Hexagonal Ni2Cu2CdGe from first principles

The starting structure is that of Ni2In (P6_3/mmc), with In replaced by equal parts of Cd and Ge and half of the Ni replaced by Cu in one ordered arrangement.

Method
Structure relaxed by PBE in the program VASP. Relaxed separately: the machine-learned potential PET-OMat-S.

Computing times, on virtual CPUs of a shared server
Method | k-points | One run
PBE (VASP) | 11×11×8 | 1.9 min on 1 CPU
r2SCAN+rVV10 (VASP) | 11×11×8 | 4.4 min on 4 CPUs
PET-OMat-S | n/a | under 1 s on 1 CPU
One run is the wall time to compute the 6-atom cell from scratch, at fixed geometry with those k-points, plus any analysis of its bands, orbitals and charges, which differs between methods.

A machine-learned potential finds that this structure, once disturbed, distorts and gains at least 49 meV per atom. The density of states is a broadened average over interpolated bands, and can be 20% or more from the value at the Fermi level itself. The properties listed below are for a state with no moment on Ni.

Structure
The crystal is hexagonal (P-6m2). Its primitive cell in POSCAR format:
Ni2Cu2CdGe
1.0
4.2708 0 0
-2.1354 3.6986 0
0 0 5.1477
Ni Cu Ge Cd
2 2 1 1
Direct
0.6667 0.3333 0.5
0.3333 0.6667 0
0 0 0.246
0 0 0.754
0.6667 0.3333 0
0.3333 0.6667 0.5

Properties
Property | PBE | PET-OMat-S
Formation energy (eV/atom) | 0.011 | 0.021
Volume per atom (Å³) | 13.55 | 13.41
Bulk modulus (GPa) | n/a | 132
Density of states at E_F (states/eV per atom) | 0.52 | n/a

It has no band gap in PBE.

Stability
At 0 K, PET-OMat-S finds it unstable, with imaginary vibration at the zone centre (down to 43i cm⁻¹).